Relaxed structures: NaBeP

Films of NaBeP with (11-20) faces were cut to different thicknesses. Each has the bulk's composition, and bare surfaces. Indices refer to the conventional cell of the ordered crystal (P-6m2). The in-plane lattice was held at the bulk's, and all atoms relaxed.

NaBeP (P-6m2), relaxed in HSE06 (VASP):
{"group": "P-6m2", "cell": {"a": 3.656, "c": 4.484}, "sites": [["Be", "1b", 0, 0, 0.5], ["Na", "1e", "2/3", "1/3", 0], ["P", "1d", "1/3", "2/3", 0.5]]}

NaBeP (P-6m2), relaxed in PBEsol (GPAW):
{"group": "P-6m2", "cell": {"a": 3.664, "c": 4.452}, "sites": [["Be", "1b", 0, 0, 0.5], ["Na", "1e", "2/3", "1/3", 0], ["P", "1d", "1/3", "2/3", 0.5]]}

The (11-20) surface of NaBeP (P-6m2), 3.7 Å film, relaxed in HSE06 (VASP):
6
Lattice="4.4841 0 0 0 6.3316 0 0 0 14.8275" pbc="T T F"
Na 0 3.655 5.872
P 2.242 5.215 6.264
Be 2.242 0.628 7.192
Be 2.242 3.793 7.635
P 2.242 2.049 8.563
Na 0 0.489 8.955

The (11-20) surface of NaBeP (P-6m2), 3.7 Å film, relaxed in PBEsol (GPAW):
6
Lattice="4.4521 0 0 0 6.3454 0 0 0 14.8275" pbc="T T F"
Na 0 3.481 6.132
P 2.226 5.292 6.288
Be 2.226 0.745 7.119
Be 2.226 3.918 7.709
P 2.226 2.119 8.54
Na 0 0.309 8.695

The (11-20) surface of NaBeP (P-6m2), 3.7 Å film, relaxed in r2SCAN (VASP):
6
Lattice="4.4575 0 0 0 6.3464 0 0 0 14.8275" pbc="T T F"
Na 0 3.533 6.046
P 2.229 5.277 6.304
Be 2.229 0.71 7.139
Be 2.229 3.883 7.689
P 2.229 2.104 8.524
Na 0 0.36 8.781

The (11-20) surface of NaBeP (P-6m2), 9.1 Å film, relaxed in HSE06 (VASP):
15
Lattice="4.4841 0 0 0 6.3316 0 0 0 20.31" pbc="T T F"
Na 0 3.499 6.226
P 2.242 5.191 6.372
Be 2.242 0.697 7.004
P 2.242 2.183 8.343
Be 2.242 4.319 8.266
Na 0 6.243 8.359
Be 2.242 1.072 10.155
Na 0 3.188 10.155
P 2.242 5.295 10.155
P 2.242 2.183 11.967
Be 2.242 4.319 12.045
Na 0 6.243 11.951
Be 2.242 0.697 13.306
P 2.242 5.191 13.938
Na 0 3.499 14.084

The (11-20) surface of NaBeP (P-6m2), 9.1 Å film, relaxed in PBEsol (GPAW):
15
Lattice="4.4521 0 0 0 6.3454 0 0 0 20.31" pbc="T T F"
Na 0 3.46 6.27
P 2.226 5.199 6.355
Be 2.226 0.703 6.993
P 2.226 2.2 8.339
Be 2.226 4.342 8.262
Na 0 6.261 8.36
Be 2.226 1.083 10.155
Na 0 3.207 10.155
P 2.226 5.315 10.155
Na 0 6.261 11.95
P 2.226 2.2 11.971
Be 2.226 4.342 12.048
Be 2.226 0.703 13.317
Na 0 3.46 14.04
P 2.226 5.199 13.955

The (11-20) surface of NaBeP (P-6m2), 9.1 Å film, relaxed in r2SCAN (VASP):
15
Lattice="4.4575 0 0 0 6.3464 0 0 0 20.31" pbc="T T F"
Na 0 3.47 6.248
P 2.229 5.212 6.373
Be 2.229 0.706 6.992
P 2.229 2.189 8.336
Be 2.229 4.333 8.263
Na 0 6.268 8.359
Be 2.229 1.076 10.155
Na 0 3.202 10.155
P 2.229 5.311 10.155
P 2.229 2.189 11.974
Be 2.229 4.333 12.047
Na 0 6.268 11.951
Be 2.229 0.706 13.318
P 2.229 5.212 13.937
Na 0 3.47 14.062

The (11-20) surface of NaBeP (P-6m2), 14.6 Å film, relaxed in HSE06 (VASP):
24
Lattice="4.4841 0 0 0 6.3316 0 0 0 25.7926" pbc="T T F"
Na 0 3.487 6.225
P 2.242 5.182 6.372
Be 2.242 0.69 6.999
P 2.242 2.171 8.344
Be 2.242 4.308 8.266
Na 0 6.236 8.356
Na 0 3.181 10.132
Be 2.242 1.066 10.163
P 2.242 5.289 10.154
Na 0 0.013 11.986
P 2.242 2.129 11.984
Be 2.242 4.237 11.982
Be 2.242 1.071 13.811
Na 0 3.179 13.807
P 2.242 5.295 13.809
P 2.242 2.124 15.639
Be 2.242 4.232 15.63
Na 0 0.015 15.66
Na 0 3.07 17.437
P 2.242 5.337 17.449
Be 2.242 1.142 17.527
Be 2.242 3.856 18.794
P 2.242 2.016 19.421
Na 0 0.321 19.568

The (11-20) surface of NaBeP (P-6m2), 14.6 Å film, relaxed in PBEsol (GPAW):
24
Lattice="4.4521 0 0 0 6.3454 0 0 0 25.7926" pbc="T T F"
Na 0 3.446 6.262
P 2.226 5.185 6.355
Be 2.226 0.694 6.979
P 2.226 2.184 8.333
Be 2.226 4.325 8.261
Na 0 6.25 8.355
Na 0 3.194 10.13
Be 2.226 1.074 10.155
P 2.226 5.306 10.152
Na 0 0.022 11.984
P 2.226 2.14 11.979
Be 2.226 4.252 11.983
Be 2.226 1.08 13.81
Na 0 3.194 13.808
P 2.226 5.313 13.813
P 2.226 2.133 15.64
Be 2.226 4.246 15.637
Na 0 0.022 15.663
Na 0 3.077 17.438
Be 2.226 1.153 17.532
P 2.226 5.356 17.46
Be 2.226 3.866 18.813
P 2.226 2.012 19.438
Na 0 0.274 19.531

The (11-20) surface of NaBeP (P-6m2), 14.6 Å film, relaxed in r2SCAN (VASP):
24
Lattice="4.4575 0 0 0 6.3464 0 0 0 25.7926" pbc="T T F"
Na 0 3.464 6.233
P 2.229 5.204 6.373
Be 2.229 0.702 6.981
P 2.229 2.179 8.331
Be 2.229 4.322 8.262
Na 0 6.256 8.355
Na 0 3.181 10.125
Be 2.229 1.071 10.158
P 2.229 5.305 10.153
Na 0 0.006 11.989
P 2.229 2.138 11.98
Be 2.229 4.25 11.982
Be 2.229 1.077 13.81
Na 0 3.179 13.804
P 2.229 5.311 13.813
P 2.229 2.132 15.639
Be 2.229 4.244 15.635
Na 0 0.008 15.668
Na 0 3.083 17.437
Be 2.229 1.149 17.531
P 2.229 5.352 17.462
Be 2.229 3.875 18.812
P 2.229 2.031 19.419
Na 0 0.291 19.56

The (11-20) surface of NaBeP (P-6m2), 20.1 Å film, relaxed in HSE06 (VASP):
33
Lattice="4.4841 0 0 0 6.3316 0 0 0 31.2751" pbc="T T F"
Na 0 3.482 6.213
P 2.242 5.177 6.369
Be 2.242 0.684 6.996
P 2.242 2.166 8.34
Be 2.242 4.303 8.262
Na 0 6.23 8.353
Na 0 3.174 10.126
Be 2.242 1.062 10.16
P 2.242 5.284 10.15
Na 0 0.011 11.981
P 2.242 2.125 11.981
Be 2.242 4.234 11.979
Be 2.242 1.068 13.809
Na 0 3.179 13.806
P 2.242 5.289 13.808
Na 0 0.012 15.638
P 2.242 2.124 15.638
Be 2.242 4.234 15.638
Be 2.242 1.068 17.466
Na 0 3.179 17.469
P 2.242 5.289 17.467
Na 0 0.011 19.294
P 2.242 2.125 19.294
Be 2.242 4.234 19.296
Be 2.242 1.062 21.115
Na 0 3.174 21.149
P 2.242 5.284 21.125
P 2.242 2.166 22.935
Na 0 6.23 22.923
Be 2.242 4.303 23.013
Be 2.242 0.684 24.279
P 2.242 5.177 24.907
Na 0 3.482 25.062

The (11-20) surface of NaBeP (P-6m2), 20.1 Å film, relaxed in PBEsol (GPAW):
33
Lattice="4.4521 0 0 0 6.3454 0 0 0 31.2751" pbc="T T F"
Na 0 3.44 6.255
P 2.226 5.179 6.348
Be 2.226 0.687 6.973
P 2.226 2.177 8.327
Be 2.226 4.319 8.253
Na 0 6.244 8.348
Be 2.226 1.067 10.15
Na 0 3.188 10.123
P 2.226 5.299 10.145
Na 0 0.015 11.976
P 2.226 2.134 11.975
Be 2.226 4.247 11.976
Be 2.226 1.074 13.806
Na 0 3.19 13.804
P 2.226 5.305 13.807
Na 0 0.017 15.638
P 2.226 2.133 15.638
Be 2.226 4.248 15.638
Be 2.226 1.074 17.469
Na 0 3.19 17.471
P 2.226 5.305 17.468
Na 0 0.015 19.299
P 2.226 2.134 19.3
Be 2.226 4.247 19.299
Be 2.226 1.067 21.125
P 2.226 5.299 21.13
Na 0 3.188 21.152
P 2.226 2.177 22.948
Na 0 6.244 22.927
Be 2.226 4.319 23.022
Be 2.226 0.687 24.302
P 2.226 5.179 24.928
Na 0 3.44 25.021

The (11-20) surface of NaBeP (P-6m2), 20.1 Å film, relaxed in r2SCAN (VASP):
33
Lattice="4.4575 0 0 0 6.3464 0 0 0 31.2751" pbc="T T F"
Na 0 3.461 6.221
P 2.229 5.198 6.364
Be 2.229 0.696 6.972
P 2.229 2.172 8.323
Be 2.229 4.316 8.253
Na 0 6.251 8.345
Na 0 3.181 10.117
P 2.229 5.299 10.144
Be 2.229 1.065 10.15
Na 0 0.006 11.974
P 2.229 2.132 11.974
Be 2.229 4.246 11.974
Be 2.229 1.071 13.806
Na 0 3.184 13.801
P 2.229 5.303 13.806
Na 0 0.004 15.638
P 2.229 2.13 15.638
Be 2.229 4.245 15.638
Be 2.229 1.071 17.469
Na 0 3.184 17.474
P 2.229 5.303 17.469
Na 0 0.006 19.301
P 2.229 2.132 19.301
Be 2.229 4.246 19.301
Be 2.229 1.065 21.125
P 2.229 5.299 21.131
Na 0 3.181 21.158
Na 0 6.251 22.93
P 2.229 2.172 22.952
Be 2.229 4.316 23.022
Be 2.229 0.696 24.303
P 2.229 5.198 24.911
Na 0 3.461 25.054
